Relaxed structures: ScAl2N3

One point defect at a time was put into ScAl2N3: N vacancy (site 4 of 6); Al vacancy (site 1 of 4); Sc vacancy (site 2 of 2). The perfect cell has 48 atoms. Its lattice was held, and the atoms relaxed.

ScAl2N3 (P3m1), relaxed in PBEsol (our DFT code):
{"group": "P3m1", "cell": {"a": 3.235, "c": 15.42}, "sites": [["Al", "1b", "1/3", "2/3", 0.3334], ["Al", "1c", "2/3", "1/3", 0.1761], ["Al", "1c", "2/3", "1/3", 0.4905], ["Al", "1c", "2/3", "1/3", 0.8332], ["N", "1b", "1/3", "2/3", 0.2097], ["N", "1b", "1/3", "2/3", 0.5256], ["N", "1b", "1/3", "2/3", 0.8681], ["N", "1c", "2/3", "1/3", 0.0537], ["N", "1c", "2/3", "1/3", 0.367], ["N", "1c", "2/3", "1/3", 0.711], ["Sc", "1b", "1/3", "2/3", 0.007], ["Sc", "1b", "1/3", "2/3", 0.6646]]}

ScAl2N3 (P3m1), relaxed in optPBE-vdW (VASP):
{"group": "P3m1", "cell": {"a": 3.254, "c": 15.668}, "sites": [["Al", "1b", "1/3", "2/3", 0.333], ["Al", "1c", "2/3", "1/3", 0.1761], ["Al", "1c", "2/3", "1/3", 0.4897], ["Al", "1c", "2/3", "1/3", 0.8328], ["N", "1b", "1/3", "2/3", 0.2105], ["N", "1b", "1/3", "2/3", 0.5253], ["N", "1b", "1/3", "2/3", 0.8682], ["N", "1c", "2/3", "1/3", 0.0549], ["N", "1c", "2/3", "1/3", 0.3674], ["N", "1c", "2/3", "1/3", 0.7118], ["Sc", "1b", "1/3", "2/3", 0.0066], ["Sc", "1b", "1/3", "2/3", 0.6637]]}

A neutral N vacancy (site 4 of 6) in ScAl2N3 (P3m1), 48-atom cell, spin-polarized, relaxed in PBEsol (our DFT code):
{"group": "P3m1", "cell": {"a": 6.471, "c": 15.42}, "sites": [["Al", "1a", 0, 0, 0.333], ["Al", "1c", "2/3", "1/3", 0.1759], ["Al", "1c", "2/3", "1/3", 0.4912], ["Al", "1c", "2/3", "1/3", 0.8326], ["Al", "3d", 0.1655, 0.331, 0.8325], ["Al", "3d", 0.167, 0.3341, 0.1759], ["Al", "3d", 0.1684, 0.3368, 0.4916], ["Al", "3d", 0.5006, 0.0012, 0.334], ["N", "1a", 0, 0, 0.2099], ["N", "1a", 0, 0, 0.8701], ["N", "1c", "2/3", "1/3", 0.0537], ["N", "1c", "2/3", "1/3", 0.3677], ["N", "1c", "2/3", "1/3", 0.7107], ["N", "3d", 0, 0.5, 0.2106], ["N", "3d", 0.0002, 0.5001, 0.8674], ["N", "3d", 0.1636, 0.3272, 0.7106], ["N", "3d", 0.1661, 0.3322, 0.3681], ["N", "3d", 0.1673, 0.3346, 0.0539], ["N", "3d", 0.5006, 0.0012, 0.526], ["Sc", "1a", 0, 0, 0.0078], ["Sc", "1a", 0, 0, 0.6564], ["Sc", "3d", 0.0001, 0.5, 0.0061], ["Sc", "3d", 0.0002, 0.5001, 0.665]]}

A neutral N vacancy (site 4 of 6) in ScAl2N3 (P3m1), 48-atom cell, spin-polarized, relaxed in optPBE-vdW (VASP):
{"group": "P3m1", "cell": {"a": 6.508, "c": 15.668}, "sites": [["Al", "1a", 0, 0, 0.3329], ["Al", "1c", "2/3", "1/3", 0.1759], ["Al", "1c", "2/3", "1/3", 0.4903], ["Al", "1c", "2/3", "1/3", 0.8323], ["Al", "3d", 0.1655, 0.331, 0.832], ["Al", "3d", 0.1669, 0.3339, 0.1759], ["Al", "3d", 0.1687, 0.3375, 0.4909], ["Al", "3d", 0.5006, 0.0012, 0.3334], ["N", "1a", 0, 0, 0.2108], ["N", "1a", 0, 0, 0.87], ["N", "1c", "2/3", "1/3", 0.0548], ["N", "1c", "2/3", "1/3", 0.368], ["N", "1c", "2/3", "1/3", 0.7116], ["N", "3d", 0, 0.5, 0.2112], ["N", "3d", 0.0002, 0.5001, 0.8676], ["N", "3d", 0.1636, 0.3271, 0.7113], ["N", "3d", 0.1662, 0.3324, 0.3685], ["N", "3d", 0.1672, 0.3344, 0.0551], ["N", "3d", 0.5007, 0.0014, 0.5258], ["Sc", "1a", 0, 0, 0.0072], ["Sc", "1a", 0, 0, 0.6552], ["Sc", "3d", 0.0001, 0.5001, 0.0057], ["Sc", "3d", 0.0002, 0.5001, 0.6643]]}

A neutral N vacancy (site 4 of 6) in ScAl2N3 (P3m1), 48-atom cell, spin-polarized, relaxed in r2SCAN (VASP):
{"group": "P3m1", "cell": {"a": 6.464, "c": 15.536}, "sites": [["Al", "1a", 0, 0, 0.3329], ["Al", "1c", "2/3", "1/3", 0.1765], ["Al", "1c", "2/3", "1/3", 0.4894], ["Al", "1c", "2/3", "1/3", 0.8323], ["Al", "3d", 0.1656, 0.3313, 0.8322], ["Al", "3d", 0.1669, 0.3339, 0.1765], ["Al", "3d", 0.1695, 0.339, 0.4901], ["Al", "3d", 0.5006, 0.0013, 0.3334], ["N", "1a", 0, 0, 0.211], ["N", "1a", 0, 0, 0.8698], ["N", "1c", "2/3", "1/3", 0.0556], ["N", "1c", "2/3", "1/3", 0.3674], ["N", "1c", "2/3", "1/3", 0.7116], ["N", "3d", 0.0001, 0.5, 0.8675], ["N", "3d", 0.0001, 0.5001, 0.2114], ["N", "3d", 0.1641, 0.3281, 0.7117], ["N", "3d", 0.1661, 0.3322, 0.3681], ["N", "3d", 0.1672, 0.3344, 0.0558], ["N", "3d", 0.5007, 0.0013, 0.5243], ["Sc", "1a", 0, 0, 0.0078], ["Sc", "1a", 0, 0, 0.6561], ["Sc", "3d", 0.0001, 0.5, 0.0063], ["Sc", "3d", 0.0002, 0.5001, 0.664]]}

A neutral Al vacancy (site 1 of 4) in ScAl2N3 (P3m1), 48-atom cell, spin-polarized, relaxed in PBEsol (our DFT code):
{"group": "P3m1", "cell": {"a": 6.471, "c": 15.42}, "sites": [["Al", "1a", 0, 0, 0.1771], ["Al", "1a", 0, 0, 0.4912], ["Al", "1b", "1/3", "2/3", 0.3345], ["Al", "3d", 0.0008, 0.5004, 0.1787], ["Al", "3d", 0.0083, 0.5041, 0.8284], ["Al", "3d", 0.3324, 0.1662, 0.3339], ["Al", "3d", 0.5008, 0.0016, 0.4891], ["N", "1a", 0, 0, 0.0541], ["N", "1a", 0, 0, 0.3673], ["N", "1a", 0, 0, 0.7028], ["N", "1b", "1/3", "2/3", 0.2114], ["N", "1b", "1/3", "2/3", 0.5219], ["N", "1b", "1/3", "2/3", 0.8684], ["N", "3d", 0.0016, 0.5008, 0.0567], ["N", "3d", 0.0041, 0.5021, 0.7086], ["N", "3d", 0.3325, 0.1662, 0.2104], ["N", "3d", 0.3347, 0.1673, 0.5238], ["N", "3d", 0.3964, 0.1982, 0.8743], ["N", "3d", 0.5003, 0.0006, 0.3661], ["Sc", "1b", "1/3", "2/3", 0.0094], ["Sc", "1b", "1/3", "2/3", 0.6593], ["Sc", "3d", 0.332, 0.166, 0.663], ["Sc", "3d", 0.3361, 0.168, 0.0101]]}

A neutral Al vacancy (site 1 of 4) in ScAl2N3 (P3m1), 48-atom cell, spin-polarized, relaxed in optPBE-vdW (VASP):
{"group": "P3m1", "cell": {"a": 6.508, "c": 15.668}, "sites": [["Al", "1a", 0, 0, 0.1771], ["Al", "1a", 0, 0, 0.4903], ["Al", "1b", "1/3", "2/3", 0.3339], ["Al", "3d", 0.0008, 0.5004, 0.1784], ["Al", "3d", 0.0075, 0.5038, 0.8284], ["Al", "3d", 0.3326, 0.1663, 0.3335], ["Al", "3d", 0.5007, 0.0013, 0.4884], ["N", "1a", 0, 0, 0.0553], ["N", "1a", 0, 0, 0.3675], ["N", "1a", 0, 0, 0.7025], ["N", "1b", "1/3", "2/3", 0.2119], ["N", "1b", "1/3", "2/3", 0.5222], ["N", "1b", "1/3", "2/3", 0.8683], ["N", "3d", 0.0016, 0.5008, 0.0576], ["N", "3d", 0.0038, 0.5019, 0.7099], ["N", "3d", 0.3326, 0.1663, 0.2111], ["N", "3d", 0.3347, 0.1673, 0.5235], ["N", "3d", 0.3928, 0.1964, 0.8742], ["N", "3d", 0.5002, 0.0004, 0.3665], ["Sc", "1b", "1/3", "2/3", 0.0085], ["Sc", "1b", "1/3", "2/3", 0.6593], ["Sc", "3d", 0.3325, 0.1662, 0.6622], ["Sc", "3d", 0.3358, 0.1679, 0.0095]]}

A neutral Al vacancy (site 1 of 4) in ScAl2N3 (P3m1), 48-atom cell, spin-polarized, relaxed in r2SCAN (VASP) (doubtful):
{"group": "P3m1", "cell": {"a": 6.464, "c": 15.536}, "sites": [["Al", "1b", "1/3", "2/3", 0.177], ["Al", "1b", "1/3", "2/3", 0.4896], ["Al", "1c", "2/3", "1/3", 0.3335], ["Al", "3d", 0.1668, 0.3336, 0.3331], ["Al", "3d", 0.333, 0.1665, 0.4884], ["Al", "3d", 0.3337, 0.1669, 0.1777], ["Al", "3d", 0.3385, 0.1692, 0.8306], ["N", "1b", "1/3", "2/3", 0.0562], ["N", "1b", "1/3", "2/3", 0.3675], ["N", "1b", "1/3", "2/3", 0.7032], ["N", "1c", "2/3", "1/3", 0.2117], ["N", "1c", "2/3", "1/3", 0.5228], ["N", "1c", "2/3", "1/3", 0.8668], ["N", "3d", 0.1443, 0.2885, 0.8723], ["N", "3d", 0.1662, 0.3324, 0.5241], ["N", "3d", 0.1668, 0.3337, 0.2113], ["N", "3d", 0.333, 0.1665, 0.3668], ["N", "3d", 0.3349, 0.1675, 0.0571], ["N", "3d", 0.3364, 0.1682, 0.7107], ["Sc", "1c", "2/3", "1/3", 0.0075], ["Sc", "1c", "2/3", "1/3", 0.6609], ["Sc", "3d", 0.1648, 0.3297, 0.6631], ["Sc", "3d", 0.1663, 0.3325, 0.0082]]}

A neutral Sc vacancy (site 2 of 2) in ScAl2N3 (P3m1), 48-atom cell, spin-polarized, relaxed in PBEsol (our DFT code):
{"group": "P3m1", "cell": {"a": 6.471, "c": 15.42}, "sites": [["Al", "1a", 0, 0, 0.3347], ["Al", "1c", "2/3", "1/3", 0.1771], ["Al", "1c", "2/3", "1/3", 0.491], ["Al", "1c", "2/3", "1/3", 0.8324], ["Al", "3d", 0.0005, 0.5003, 0.334], ["Al", "3d", 0.1647, 0.3295, 0.1764], ["Al", "3d", 0.1668, 0.3335, 0.4911], ["Al", "3d", 0.1692, 0.3383, 0.8334], ["N", "1a", 0, 0, 0.212], ["N", "1a", 0, 0, 0.5259], ["N", "1a", 0, 0, 0.8525], ["N", "1c", "2/3", "1/3", 0.0551], ["N", "1c", "2/3", "1/3", 0.3679], ["N", "1c", "2/3", "1/3", 0.7103], ["N", "3d", 0.1665, 0.333, 0.7107], ["N", "3d", 0.1668, 0.3336, 0.3682], ["N", "3d", 0.171, 0.342, 0.0552], ["N", "3d", 0.5, 0, 0.5263], ["N", "3d", 0.5, 0.0001, 0.2109], ["N", "3d", 0.5003, 0.0006, 0.8665], ["Sc", "1a", 0, 0, 0.6642], ["Sc", "3d", 0.5003, 0.0005, 0.6645], ["Sc", "3d", 0.5017, 0.0034, 0.0061]]}

A neutral Sc vacancy (site 2 of 2) in ScAl2N3 (P3m1), 48-atom cell, spin-polarized, relaxed in optPBE-vdW (VASP) (doubtful):
{"group": "P3m1", "cell": {"a": 6.508, "c": 15.668}, "sites": [["Al", "1a", 0, 0, 0.3342], ["Al", "1c", "2/3", "1/3", 0.1771], ["Al", "1c", "2/3", "1/3", 0.4901], ["Al", "1c", "2/3", "1/3", 0.8319], ["Al", "3d", 0.0004, 0.5002, 0.3339], ["Al", "3d", 0.1651, 0.3301, 0.1768], ["Al", "3d", 0.1665, 0.3331, 0.4904], ["Al", "3d", 0.1681, 0.3361, 0.8328], ["N", "1a", 0, 0, 0.2124], ["N", "1a", 0, 0, 0.5263], ["N", "1a", 0, 0, 0.8526], ["N", "1c", "2/3", "1/3", 0.0564], ["N", "1c", "2/3", "1/3", 0.3683], ["N", "1c", "2/3", "1/3", 0.7109], ["N", "3d", 0.1666, 0.3332, 0.3686], ["N", "3d", 0.1674, 0.3347, 0.711], ["N", "3d", 0.1728, 0.3456, 0.057], ["N", "3d", 0.5001, 0.0001, 0.5257], ["N", "3d", 0.5001, 0.0003, 0.2121], ["N", "3d", 0.5003, 0.0005, 0.8661], ["Sc", "1a", 0, 0, 0.6646], ["Sc", "3d", 0.5004, 0.0007, 0.6632], ["Sc", "3d", 0.5019, 0.0039, 0.0051]]}

A neutral Sc vacancy (site 2 of 2) in ScAl2N3 (P3m1), 48-atom cell, spin-polarized, relaxed in r2SCAN (VASP):
{"group": "P3m1", "cell": {"a": 6.464, "c": 15.536}, "sites": [["Al", "1a", 0, 0, 0.3342], ["Al", "1c", "2/3", "1/3", 0.1779], ["Al", "1c", "2/3", "1/3", 0.4897], ["Al", "1c", "2/3", "1/3", 0.8314], ["Al", "3d", 0, 0.5, 0.3337], ["Al", "3d", 0.1653, 0.3306, 0.1779], ["Al", "3d", 0.1668, 0.3336, 0.4895], ["Al", "3d", 0.1701, 0.3403, 0.8323], ["N", "1a", 0, 0, 0.2125], ["N", "1a", 0, 0, 0.5247], ["N", "1a", 0, 0, 0.8532], ["N", "1c", "2/3", "1/3", 0.057], ["N", "1c", "2/3", "1/3", 0.3683], ["N", "1c", "2/3", "1/3", 0.7108], ["N", "3d", 0.0001, 0.5001, 0.5252], ["N", "3d", 0.1662, 0.3325, 0.7114], ["N", "3d", 0.1667, 0.3335, 0.3682], ["N", "3d", 0.1723, 0.3447, 0.0577], ["N", "3d", 0.5002, 0.0004, 0.2123], ["N", "3d", 0.5002, 0.0004, 0.866], ["Sc", "1a", 0, 0, 0.6625], ["Sc", "3d", 0.5002, 0.0003, 0.6633], ["Sc", "3d", 0.5023, 0.0046, 0.006]]}
